Relaxed structures: SnGe3

Films of SnGe3 with (11-20) faces were cut to different thicknesses. Hydrogen caps every broken bond. The in-plane lattice was held at the bulk's, and all atoms relaxed.

The (11-20) surface of SnGe3 (P3m1), 4.2 Å film, hydrogen-capped, relaxed in PBE (GPAW):
16
Lattice="6.9719 0 0 0 7.3084 0 0 0 17.9214" pbc="T T F"
H 0.023 2.774 6.451
H 3.305 3.057 6.717
H 3.568 6.693 6.7
H 0.113 6.892 6.667
Sn 6.524 3.643 7.875
Ge 0.553 6.078 7.931
Ge 3.875 3.716 8.021
Ge 3.026 6.037 8.016
Ge 3.875 0.061 9.9
Ge 3.026 2.383 9.905
Ge 0.553 2.424 9.99
Sn 6.524 7.297 10.046
H 3.568 3.039 11.222
H 3.305 6.711 11.205
H 0.113 3.238 11.254
H 0.023 6.429 11.47

The (11-20) surface of SnGe3 (P3m1), 6.3 Å film, hydrogen-capped, relaxed in PBE (GPAW):
20
Lattice="6.9719 0 0 0 7.3084 0 0 0 20.0312" pbc="T T F"
H 6.965 2.749 6.442
H 0.151 6.894 6.601
H 3.27 3.057 6.761
H 3.612 6.698 6.754
Sn 6.519 3.646 7.859
Ge 0.551 6.085 7.883
Ge 3.863 3.704 8.064
Ge 3.028 6.047 8.058
Ge 3.85 0.028 10.016
Ge 3.031 2.414 10.016
Ge 0.526 2.458 10.016
Sn 6.537 7.304 10.016
Ge 3.863 3.704 11.967
Ge 3.028 6.047 11.973
Ge 0.551 6.085 12.149
Sn 6.519 3.646 12.172
H 3.27 3.057 13.27
H 3.612 6.698 13.277
H 0.151 6.894 13.43
H 6.965 2.749 13.589

The (11-20) surface of SnGe3 (P3m1), 8.4 Å film, hydrogen-capped, relaxed in PBE (GPAW):
24
Lattice="6.9719 0 0 0 7.3084 0 0 0 22.1409" pbc="T T F"
H 6.93 2.757 6.389
H 0.18 6.902 6.58
H 3.244 3.049 6.807
H 3.635 6.701 6.799
Sn 6.52 3.645 7.823
Ge 0.553 6.082 7.864
Ge 3.869 3.702 8.095
Ge 3.027 6.044 8.09
Ge 0.529 2.452 9.978
Sn 6.535 7.3 10
Ge 3.842 0.015 10.062
Ge 3.038 2.422 10.059
Sn 6.535 3.646 12.141
Ge 3.842 3.669 12.079
Ge 3.038 6.076 12.082
Ge 0.529 6.106 12.163
Ge 3.869 0.047 14.046
Ge 3.027 2.389 14.051
Ge 0.553 2.428 14.276
Sn 6.52 7.299 14.318
H 3.635 3.047 15.342
H 3.244 6.704 15.333
H 0.18 3.247 15.561
H 6.93 6.411 15.752
